Tetragonal Mn2GaAlGe2 from first principles

The starting structure is that of MnAlGe (P4/nmm), with 1/2 of the Al replaced by Ga in one ordered arrangement.

Structure relaxed by PBEsol in the program GPAW. Also run on that structure: r2SCAN (VASP). Relaxed separately: the machine-learned potential MACE-MPA-0.

Computing times, on virtual CPUs of a shared server
Method | k-points | One run
PBEsol (GPAW) | 10×10×6 | 3.3 min on 2 CPUs
r2SCAN (VASP) | 10×10×6 | not given
MACE-MPA-0 | n/a | under 1 s on 1 CPU
One run is the wall time to compute the 6-atom cell from scratch, at fixed geometry with those k-points, plus any analysis of its bands, orbitals and charges, which differs between methods.

The formation energy's elemental references include antiferromagnetic fcc Mn. Bulk Mn2GaAlGe2 was computed with parallel spins. At its relaxed geometry under PBEsol, the lower of two antiparallel starts ends within 15 meV per magnetic atom, so the true order is left open.

data_Mn2GaAlGe2
_symmetry_space_group_name_H-M 'P4mm'
_symmetry_Int_Tables_number 99
_cell_length_a 3.877
_cell_length_b 3.877
_cell_length_c 5.793
_cell_angle_alpha 90
_cell_angle_beta 90
_cell_angle_gamma 90
loop_
_atom_site_label
_atom_site_fract_x
_atom_site_fract_y
_atom_site_fract_z
Al1 0 0 0.7084
Mn1 0 0.5 0.9988
Ga1 0.5 0.5 0.2936
Ge1 0.5 0.5 0.7258
Ge2 0 0 0.2746

Property | Method and value
Formation energy (eV/atom) | PBEsol gives −0.189, MACE-MPA-0 gives −0.195
Spin moment per atom (μB) | PBEsol gives 0.57, r2SCAN gives 0.77
Volume per atom (Å³) | PBEsol gives 14.51, MACE-MPA-0 gives 14.85
Bulk modulus (GPa) | MACE-MPA-0 gives 100

It has no band gap in PBEsol, and the states at the Fermi level are mainly Mn d.

At 0 K, MACE-MPA-0 finds no imaginary vibration in a supercell of 48 atoms.